Relaxed structures: ZnTe

The crystal structure of ZnTe was changed from wurtzite to P31, rocksalt or zinc blende. The composition was held, and the atoms and the lattice relaxed within each structure's symmetry.

ZnTe (R3m), relaxed in PBE:
{"group": "R3m", "cell": {"a": 4.371, "c": 10.694}, "sites": [["Te", "3a", 0, 0, 0.7766], ["Zn", "3a", 0, 0, 0.0267]]}
